Relaxed structures: Mg2TiO4

One point defect at a time was put into Mg2TiO4: Ti vacancy; Mg-on-Ti antisite. The perfect cell has 28 atoms. Its lattice was held, and the atoms relaxed.

Mg2TiO4 (Pbam), relaxed in r2SCAN:
{"group": "Pbam", "cell": {"a": 5.089, "b": 9.532, "c": 2.941}, "sites": [["Mg", "4g", 0.0209, 0.2903, 0], ["O", "4g", 0.2096, 0.0786, 0], ["O", "4h", 0.2059, 0.8245, 0.5], ["Ti", "2b", 0, 0, 0.5]]}

Mg2TiO4 (Pbam), relaxed in r2SCAN+D3(BJ):
{"group": "Pbam", "cell": {"a": 5.067, "b": 9.487, "c": 2.931}, "sites": [["Mg", "4g", 0.0226, 0.291, 0], ["O", "4g", 0.2121, 0.0775, 0], ["O", "4h", 0.2039, 0.8235, 0.5], ["Ti", "2b", 0, 0, 0.5]]}

A neutral Ti vacancy in Mg2TiO4 (Pbam), 28-atom cell, spin-polarized, relaxed in r2SCAN:
{"group": "C2/m", "cell": {"a": 10.179, "b": 5.883, "c": 9.532, "beta": 90.0}, "sites": [["Mg", "8j", 0.0164, 0.2552, 0.2874], ["Mg", "8j", 0.2343, 0.2591, 0.789], ["O", "4i", 0.0988, 0.5, 0.818], ["O", "4i", 0.103, 0, 0.8004], ["O", "4i", 0.1483, 0.5, 0.3337], ["O", "4i", 0.1513, 0, 0.3198], ["O", "8j", 0.1186, 0.2897, 0.0841], ["O", "8j", 0.1422, 0.2455, 0.5782], ["Ti", "2b", 0, 0.5, 0], ["Ti", "4i", 0.2415, 0, 0.5046]]}

A neutral Ti vacancy in Mg2TiO4 (Pbam), 28-atom cell, spin-polarized, relaxed in PBEsol:
{"group": "C2/m", "cell": {"a": 10.203, "b": 5.873, "c": 9.505, "beta": 90.0}, "sites": [["Mg", "8j", 0.0177, 0.2511, 0.2879], ["Mg", "8j", 0.2307, 0.2544, 0.7944], ["O", "4i", 0.0961, 0.5, 0.8166], ["O", "4i", 0.0994, 0, 0.7979], ["O", "4i", 0.151, 0.5, 0.3289], ["O", "4i", 0.1566, 0, 0.3183], ["O", "8j", 0.1184, 0.2867, 0.081], ["O", "8j", 0.1399, 0.2481, 0.5721], ["Ti", "2b", 0, 0.5, 0], ["Ti", "4i", 0.2401, 0, 0.5035]]}

A neutral Ti vacancy in Mg2TiO4 (Pbam), 28-atom cell, spin-polarized, relaxed in r2SCAN+D3(BJ):
{"group": "C2/m", "cell": {"a": 10.133, "b": 5.863, "c": 9.487, "beta": 90.0}, "sites": [["Mg", "8j", 0.0172, 0.2542, 0.2876], ["Mg", "8j", 0.2332, 0.2584, 0.7914], ["O", "4i", 0.0974, 0.5, 0.8172], ["O", "4i", 0.1015, 0, 0.8018], ["O", "4i", 0.1507, 0.5, 0.3295], ["O", "4i", 0.1525, 0, 0.3194], ["O", "8j", 0.1183, 0.2844, 0.0816], ["O", "8j", 0.1408, 0.2465, 0.5764], ["Ti", "2b", 0, 0.5, 0], ["Ti", "4i", 0.2416, 0, 0.5038]]}

A neutral Mg-on-Ti antisite in Mg2TiO4 (Pbam), 28-atom cell, spin-polarized, relaxed in r2SCAN:
{"group": "C2/m", "cell": {"a": 10.179, "b": 5.883, "c": 9.532, "beta": 90.0}, "sites": [["Mg", "2a", 0, 0, 0], ["Mg", "8j", 0.0116, 0.2491, 0.2883], ["Mg", "8j", 0.2383, 0.2497, 0.794], ["O", "4i", 0.1021, 0.5, 0.8214], ["O", "4i", 0.1035, 0, 0.8122], ["O", "4i", 0.1466, 0.5, 0.3277], ["O", "4i", 0.1497, 0, 0.3227], ["O", "8j", 0.1086, 0.2618, 0.0804], ["O", "8j", 0.1438, 0.2493, 0.5765], ["Ti", "2b", 0, 0.5, 0], ["Ti", "4i", 0.2499, 0, 0.4996]]}

A neutral Mg-on-Ti antisite in Mg2TiO4 (Pbam), 28-atom cell, spin-polarized, relaxed in PBEsol:
{"group": "C2/m", "cell": {"a": 10.203, "b": 5.873, "c": 9.505, "beta": 90.0}, "sites": [["Mg", "2a", 0, 0, 0], ["Mg", "8j", 0.013, 0.2484, 0.2895], ["Mg", "8j", 0.2362, 0.2482, 0.7968], ["O", "4i", 0.1, 0.5, 0.8193], ["O", "4i", 0.1007, 0, 0.8116], ["O", "4i", 0.1488, 0.5, 0.3261], ["O", "4i", 0.1525, 0, 0.321], ["O", "8j", 0.1101, 0.2635, 0.0781], ["O", "8j", 0.1425, 0.2495, 0.5735], ["Ti", "2b", 0, 0.5, 0], ["Ti", "4i", 0.2492, 0.5, 0.501]]}

A neutral Mg-on-Ti antisite in Mg2TiO4 (Pbam), 28-atom cell, spin-polarized, relaxed in r2SCAN+D3(BJ):
{"group": "C2/m", "cell": {"a": 10.133, "b": 5.863, "c": 9.487, "beta": 90.0}, "sites": [["Mg", "2a", 0, 0, 0], ["Mg", "8j", 0.0129, 0.249, 0.2892], ["Mg", "8j", 0.2369, 0.2495, 0.7955], ["O", "4i", 0.1004, 0.5, 0.82], ["O", "4i", 0.1018, 0, 0.8118], ["O", "4i", 0.1482, 0.5, 0.3261], ["O", "4i", 0.1513, 0, 0.3213], ["O", "8j", 0.1103, 0.2616, 0.0784], ["O", "8j", 0.1422, 0.2493, 0.5749], ["Ti", "2b", 0, 0.5, 0], ["Ti", "4i", 0.2499, 0, 0.4995]]}
